Relaxed structures: Ga3Al2As2Sb3

One point defect at a time was put into Ga3Al2As2Sb3: Sb-on-Al antisite (next to 4 Sb); Al vacancy (next to 3 As and 1 Sb); Ga vacancy (next to 1 As and 3 Sb). The perfect cell has 30 atoms. Its lattice was held, and the atoms relaxed.

Ga3Al2As2Sb3 (Cm), relaxed in r2SCAN (VASP):
{"group": "Cm", "cell": {"a": 7.304, "b": 4.217, "c": 17.413, "beta": 98.04}, "sites": [["Al", "2a", 0.1989, 0, 0.5964], ["Al", "2a", 0.2948, 0.5, 0.3849], ["As", "2a", 0.0523, 0, 0.1562], ["As", "2a", 0.4475, 0, 0.3429], ["Ga", "2a", 0.004, 0, 0.0139], ["Ga", "2a", 0.1025, 0.5, 0.8061], ["Ga", "2a", 0.4, 0, 0.1993], ["Sb", "2a", 0.1526, 0.5, 0.9592], ["Sb", "2a", 0.2507, 0, 0.7511], ["Sb", "2a", 0.3467, 0.5, 0.54]]}

Ga3Al2As2Sb3 (Cm), relaxed in PBEsol (VASP):
{"group": "Cm", "cell": {"a": 7.291, "b": 4.21, "c": 17.372, "beta": 98.04}, "sites": [["Al", "2a", 0.199, 0, 0.5965], ["Al", "2a", 0.2947, 0.5, 0.3846], ["As", "2a", 0.0523, 0, 0.1565], ["As", "2a", 0.4473, 0, 0.3425], ["Ga", "2a", 0.0048, 0, 0.0143], ["Ga", "2a", 0.1021, 0.5, 0.8065], ["Ga", "2a", 0.3996, 0, 0.1987], ["Sb", "2a", 0.1532, 0.5, 0.9593], ["Sb", "2a", 0.2504, 0, 0.7513], ["Sb", "2a", 0.3467, 0.5, 0.5397]]}

A neutral Sb-on-Al antisite (next to 4 Sb) in Ga3Al2As2Sb3 (Cm), 30-atom cell, spin-polarized, relaxed in r2SCAN (VASP):
30
Lattice="6.3257 -3.6522 0 6.3257 3.6522 0 -2.1086 1.2174 17.2418" pbc="T T T"
Ga 0.033 -0.019 0.262
Ga 4.212 -0.009 0.268
Ga 8.44 0.009 0.268
As 0.011 -0.006 2.688
As 4.213 -0.008 2.702
As 8.439 0.008 2.702
Ga 2.096 -1.21 3.404
Ga 6.328 -1.221 3.391
Ga 4.222 2.435 3.391
As 2.075 -1.198 5.859
As 6.306 -1.207 5.86
As 4.198 2.446 5.86
Al 4.185 -2.416 6.491
Al 2.087 1.231 6.534
Al 6.303 1.23 6.534
Sb 4.007 -2.313 9.121
Sb 6.29 1.081 9.197
Sb 2.209 1.317 9.197
Sb -0.072 0.041 10.346
Al 4.177 0.005 10.307
Al 8.41 0.032 10.307
Sb 4.263 -0.034 12.968
Sb 8.486 -0.023 12.968
Sb 0.08 -0.046 13.314
Ga 2.22 -1.282 14.013
Ga 6.377 -1.199 13.974
Ga 4.227 2.381 13.974
Sb 2.147 -1.24 16.62
Sb 6.339 -1.197 16.588
Sb 4.206 2.413 16.588

A neutral Sb-on-Al antisite (next to 4 Sb) in Ga3Al2As2Sb3 (Cm), 30-atom cell, spin-polarized, relaxed in PBEsol (VASP):
30
Lattice="6.3144 -3.6456 0 6.3144 3.6456 0 -2.1048 1.2152 17.2012" pbc="T T T"
Ga 0.031 -0.018 0.255
Ga 4.204 -0.007 0.266
Ga 8.422 0.009 0.266
As 0.018 -0.01 2.681
As 4.212 -0.013 2.698
As 8.431 0.004 2.698
Ga 2.099 -1.212 3.397
Ga 6.324 -1.224 3.378
Ga 4.222 2.427 3.378
As 6.299 -1.203 5.845
As 4.192 2.438 5.845
As 2.078 -1.2 5.851
Al 4.186 -2.417 6.472
Al 2.083 1.226 6.518
Al 6.294 1.229 6.518
Sb 4.006 -2.313 9.102
Sb 6.278 1.075 9.175
Sb 2.208 1.316 9.175
Sb -0.067 0.039 10.324
Al 4.169 0.003 10.292
Al 8.396 0.033 10.292
Sb 4.246 -0.029 12.945
Sb 8.462 -0.017 12.945
Sb 0.067 -0.039 13.271
Ga 6.355 -1.189 13.94
Ga 4.207 2.382 13.94
Ga 2.205 -1.273 13.981
Sb 6.326 -1.195 16.545
Sb 4.198 2.41 16.545
Sb 2.138 -1.234 16.581

A neutral Al vacancy (next to 3 As and 1 Sb) in Ga3Al2As2Sb3 (Cm), 30-atom cell, relaxed in r2SCAN (VASP):
29
Lattice="6.3257 -3.6522 0 6.3257 3.6522 0 -2.1086 1.2174 17.2418" pbc="T T T"
Ga -0.003 0.005 0.319
Ga 4.211 -0.001 0.319
Ga 8.429 0.003 0.29
As -0.004 0.005 2.773
As 4.211 0.001 2.773
As 8.426 0.005 2.752
Ga 6.325 -1.186 3.589
Ga 4.23 2.427 3.571
Ga 8.407 2.42 3.589
As 6.328 -1.215 6.04
As 8.433 2.432 6.04
As 4.188 2.452 6.015
Al 4.223 -2.431 6.611
Al 2.109 1.21 6.611
Sb 6.336 1.211 8.737
Sb 2.121 1.214 9.315
Sb 10.552 1.208 9.315
Al 4.358 0.062 10.166
Al 8.315 0.069 10.175
Al 6.342 3.499 10.166
Sb 4.242 0.014 12.884
Sb 8.415 0.011 12.888
Sb 6.326 3.624 12.884
Ga 2.121 -1.212 13.872
Ga 6.327 -1.231 13.872
Ga 4.211 2.438 13.877
Sb 2.113 -1.21 16.539
Sb 6.322 -1.225 16.539
Sb 4.203 2.443 16.542

A neutral Al vacancy (next to 3 As and 1 Sb) in Ga3Al2As2Sb3 (Cm), 30-atom cell, relaxed in PBEsol (VASP):
29
Lattice="6.3144 -3.6456 0 6.3144 3.6456 0 -2.1048 1.2152 17.2012" pbc="T T T"
Ga 0.001 0.004 0.335
Ga 4.206 -0.003 0.335
Ga 8.424 -0.003 0.306
As 0.004 0.008 2.8
As 4.205 -0.008 2.8
As 8.429 -0.005 2.781
Ga 6.321 -1.181 3.613
Ga 4.242 2.412 3.604
Ga 8.393 2.408 3.613
As 6.323 -1.172 6.083
As 4.223 2.423 6.074
As 8.386 2.402 6.083
Al 4.219 -2.424 6.626
Al 2.104 1.204 6.626
Sb 6.298 1.225 8.371
Sb 2.107 1.22 9.328
Sb 10.521 1.211 9.328
Al 4.434 0.119 10.101
Al 8.19 0.132 10.106
Al 6.324 3.392 10.101
Sb 4.238 0.022 12.826
Sb 8.39 0.017 12.827
Sb 6.31 3.61 12.826
Ga 2.115 -1.208 13.829
Ga 6.314 -1.228 13.829
Ga 4.199 2.437 13.84
Sb 2.115 -1.208 16.5
Sb 6.313 -1.228 16.5
Sb 4.198 2.437 16.512

A neutral Ga vacancy (next to 1 As and 3 Sb) in Ga3Al2As2Sb3 (Cm), 30-atom cell, relaxed in r2SCAN (VASP):
29
Lattice="6.3257 -3.6522 0 6.3257 3.6522 0 -2.1086 1.2174 17.2418" pbc="T T T"
Ga 4.213 -0.004 0.171
Ga 8.436 0.006 0.171
As 0.01 -0.006 2.499
As 4.221 -0.003 2.656
As 8.439 -0.002 2.656
Ga 6.329 -1.274 3.363
Ga 2.07 -1.195 3.369
Ga 4.268 2.46 3.363
As 2.107 -1.216 5.883
As 6.325 -1.226 5.881
As 4.224 2.44 5.881
Al 4.219 -2.436 6.618
Al 2.11 1.216 6.604
Al 6.327 1.217 6.604
Sb 4.215 -2.434 9.332
Sb 2.11 1.219 9.306
Sb 6.325 1.215 9.306
Al 0.008 -0.005 10.302
Al 4.217 0.011 10.308
Al 8.425 -0.006 10.308
Sb -0.003 0.002 12.994
Sb 4.212 0.007 12.998
Sb 8.426 0.001 12.998
Ga 2.114 -1.22 13.988
Ga 6.309 -1.223 13.991
Ga 4.213 2.452 13.991
Sb 2.406 -1.389 16.631
Sb 6.028 -1.382 16.64
Sb 4.211 2.775 16.64

A neutral Ga vacancy (next to 1 As and 3 Sb) in Ga3Al2As2Sb3 (Cm), 30-atom cell, relaxed in PBEsol (VASP):
29
Lattice="6.3144 -3.6456 0 6.3144 3.6456 0 -2.1048 1.2152 17.2012" pbc="T T T"
Ga 4.205 0 0.157
Ga 8.417 0.004 0.157
As 0.008 -0.005 2.397
As 4.213 -0.001 2.641
As 8.422 -0.002 2.641
Ga 6.316 -1.281 3.328
Ga 2.056 -1.187 3.334
Ga 4.268 2.462 3.328
As 2.101 -1.213 5.849
As 6.314 -1.228 5.847
As 4.22 2.437 5.847
Al 4.211 -2.431 6.595
Al 2.109 1.215 6.576
Al 6.317 1.212 6.576
Sb 4.209 -2.43 9.311
Sb 2.11 1.216 9.279
Sb 6.317 1.211 9.279
Al 0.014 -0.008 10.291
Al 4.213 0.011 10.299
Al 8.411 -0.009 10.299
Sb -0.004 0.002 12.984
Sb 4.204 0.008 12.989
Sb 8.41 0.001 12.989
Ga 2.112 -1.219 13.989
Ga 6.298 -1.221 13.994
Ga 4.206 2.447 13.994
Sb 2.437 -1.407 16.628
Sb 5.971 -1.408 16.637
Sb 4.205 2.825 16.637
